Relaxed structures: La3In2Ga

In La3In2Ga, every In atom was replaced by Mg, Sn, Tl or Pb. Each began in the structure of La3In2Ga, and the atoms and the lattice relaxed within its symmetry.

La3In2Ga (P-3m1), relaxed in PBEsol (our DFT code):
{"group": "P-3m1", "cell": {"a": 5.42, "c": 6.66}, "sites": [["Ga", "1b", 0, 0, 0.5], ["In", "2d", "1/3", "2/3", 0.8457], ["La", "1a", 0, 0, 0], ["La", "2d", "1/3", "2/3", 0.3497]]}

La3In2Ga (P-3m1), relaxed in mBEEF (VASP):
{"group": "P-3m1", "cell": {"a": 5.463, "c": 6.696}, "sites": [["Ga", "1b", 0, 0, 0.5], ["In", "2d", "1/3", "2/3", 0.8425], ["La", "1a", 0, 0, 0], ["La", "2d", "1/3", "2/3", 0.3481]]}

La3In2Ga (P-3m1), relaxed in LDA (CP2K):
{"group": "P-3m1", "cell": {"a": 5.392, "c": 6.626}, "sites": [["Ga", "1b", 0, 0, 0.5], ["In", "2d", "1/3", "2/3", 0.8448], ["La", "1a", 0, 0, 0], ["La", "2d", "1/3", "2/3", 0.3481]]}

La3Mg2Ga (P-3m1), relaxed in r2SCAN (our DFT code):
{"group": "P-3m1", "cell": {"a": 5.507, "c": 6.746}, "sites": [["Ga", "1b", 0, 0, 0.5], ["La", "1a", 0, 0, 0], ["La", "2d", "1/3", "2/3", 0.3523], ["Mg", "2d", "1/3", "2/3", 0.8562]]}

La3Mg2Ga (P-3m1), relaxed in mBEEF (VASP):
{"group": "P-3m1", "cell": {"a": 5.443, "c": 6.654}, "sites": [["Ga", "1b", 0, 0, 0.5], ["La", "1a", 0, 0, 0], ["La", "2d", "1/3", "2/3", 0.3512], ["Mg", "2d", "1/3", "2/3", 0.8564]]}

La3Mg2Ga (P-3m1), relaxed in HSE06 (our DFT code):
{"group": "P-3m1", "cell": {"a": 5.508, "c": 6.753}, "sites": [["Ga", "1b", 0, 0, 0.5], ["La", "1a", 0, 0, 0], ["La", "2d", "1/3", "2/3", 0.3458], ["Mg", "2d", "1/3", "2/3", 0.8511]]}

La3Mg2Ga (P-3m1), relaxed in LDA (CP2K):
{"group": "P-3m1", "cell": {"a": 5.4, "c": 6.63}, "sites": [["Ga", "1b", 0, 0, 0.5], ["La", "1a", 0, 0, 0], ["La", "2d", "1/3", "2/3", 0.3506], ["Mg", "2d", "1/3", "2/3", 0.8504]]}

La3Sn2Ga (P-3m1), unstable to distortion according to a learned potential, relaxed in r2SCAN (our DFT code):
{"group": "P-3m1", "cell": {"a": 5.579, "c": 6.691}, "sites": [["Ga", "1b", 0, 0, 0.5], ["La", "1a", 0, 0, 0], ["La", "2d", "1/3", "2/3", 0.3111], ["Sn", "2d", "1/3", "2/3", 0.808]]}

La3Sn2Ga (P-3m1), unstable to distortion according to a learned potential, relaxed in mBEEF (VASP):
{"group": "P-3m1", "cell": {"a": 5.548, "c": 6.666}, "sites": [["Ga", "1b", 0, 0, 0.5], ["La", "1a", 0, 0, 0], ["La", "2d", "1/3", "2/3", 0.315], ["Sn", "2d", "1/3", "2/3", 0.8117]]}

La3Sn2Ga (P-3m1), unstable to distortion according to a learned potential, relaxed in HSE06 (our DFT code):
{"group": "P-3m1", "cell": {"a": 5.575, "c": 6.679}, "sites": [["Ga", "1b", 0, 0, 0.5], ["La", "1a", 0, 0, 0], ["La", "2d", "1/3", "2/3", 0.306], ["Sn", "2d", "1/3", "2/3", 0.8041]]}

La3Sn2Ga (P-3m1), unstable to distortion according to a learned potential, relaxed in LDA (CP2K):
{"group": "P-3m1", "cell": {"a": 5.471, "c": 6.549}, "sites": [["Ga", "1b", 0, 0, 0.5], ["La", "1a", 0, 0, 0], ["La", "2d", "1/3", "2/3", 0.3105], ["Sn", "2d", "1/3", "2/3", 0.807]]}

La3Tl2Ga (P-3m1), relaxed in mBEEF (VASP):
{"group": "P-3m1", "cell": {"a": 5.485, "c": 6.734}, "sites": [["Ga", "1b", 0, 0, 0.5], ["La", "1a", 0, 0, 0], ["La", "2d", "1/3", "2/3", 0.3501], ["Tl", "2d", "1/3", "2/3", 0.8441]]}

La3Tl2Ga (P-3m1), relaxed in HSE06 (our DFT code):
{"group": "P-3m1", "cell": {"a": 5.53, "c": 6.791}, "sites": [["Ga", "1b", 0, 0, 0.5], ["La", "1a", 0, 0, 0], ["La", "2d", "1/3", "2/3", 0.3479], ["Tl", "2d", "1/3", "2/3", 0.8433]]}

La3Tl2Ga (P-3m1), relaxed in LDA (CP2K):
{"group": "P-3m1", "cell": {"a": 5.425, "c": 6.658}, "sites": [["Ga", "1b", 0, 0, 0.5], ["La", "1a", 0, 0, 0], ["La", "2d", "1/3", "2/3", 0.3487], ["Tl", "2d", "1/3", "2/3", 0.8441]]}

La3Pb2Ga (P-3m1), unstable to distortion according to a learned potential, relaxed in mBEEF (VASP):
{"group": "P-3m1", "cell": {"a": 5.61, "c": 6.719}, "sites": [["Ga", "1b", 0, 0, 0.5], ["La", "1a", 0, 0, 0], ["La", "2d", "1/3", "2/3", 0.3304], ["Pb", "2d", "1/3", "2/3", 0.8239]]}

La3Pb2Ga (P-3m1), unstable to distortion according to a learned potential, relaxed in HSE06 (our DFT code):
{"group": "P-3m1", "cell": {"a": 5.548, "c": 6.944}, "sites": [["Ga", "1b", 0, 0, 0.5], ["La", "1a", 0, 0, 0], ["La", "2d", "1/3", "2/3", 0.3293], ["Pb", "2d", "1/3", "2/3", 0.8223]]}

La3Pb2Ga (P-3m1), unstable to distortion according to a learned potential, relaxed in LDA (CP2K):
{"group": "P-3m1", "cell": {"a": 5.444, "c": 6.761}, "sites": [["Ga", "1b", 0, 0, 0.5], ["La", "1a", 0, 0, 0], ["La", "2d", "1/3", "2/3", 0.3322], ["Pb", "2d", "1/3", "2/3", 0.8247]]}

La3Mg2Ga (P-3m1), held on the lattice of La3In2Ga, relaxed in PBEsol (our DFT code):
{"group": "P-3m1", "cell": {"a": 5.42, "c": 6.66}, "sites": [["Ga", "1b", 0, 0, 0.5], ["La", "1a", 0, 0, 0], ["La", "2d", "1/3", "2/3", 0.3498], ["Mg", "2d", "1/3", "2/3", 0.8514]]}

La3Mg2Ga (P-3m1), held on the lattice of La3In2Ga, relaxed in r2SCAN (our DFT code):
{"group": "P-3m1", "cell": {"a": 5.506, "c": 6.768}, "sites": [["Ga", "1b", 0, 0, 0.5], ["La", "1a", 0, 0, 0], ["La", "2d", "1/3", "2/3", 0.3522], ["Mg", "2d", "1/3", "2/3", 0.8562]]}

La3Mg2Ga (P-3m1), held on the lattice of La3In2Ga, relaxed in mBEEF (VASP):
{"group": "P-3m1", "cell": {"a": 5.462, "c": 6.696}, "sites": [["Ga", "1b", 0, 0, 0.5], ["La", "1a", 0, 0, 0], ["La", "2d", "1/3", "2/3", 0.3509], ["Mg", "2d", "1/3", "2/3", 0.8565]]}

La3Mg2Ga (P-3m1), held on the lattice of La3In2Ga, relaxed in HSE06 (our DFT code):
{"group": "P-3m1", "cell": {"a": 5.503, "c": 6.771}, "sites": [["Ga", "1b", 0, 0, 0.5], ["La", "1a", 0, 0, 0], ["La", "2d", "1/3", "2/3", 0.3458], ["Mg", "2d", "1/3", "2/3", 0.8511]]}

La3Mg2Ga (P-3m1), held on the lattice of La3In2Ga, relaxed in LDA (CP2K):
{"group": "P-3m1", "cell": {"a": 5.392, "c": 6.626}, "sites": [["Ga", "1b", 0, 0, 0.5], ["La", "1a", 0, 0, 0], ["La", "2d", "1/3", "2/3", 0.3507], ["Mg", "2d", "1/3", "2/3", 0.8506]]}
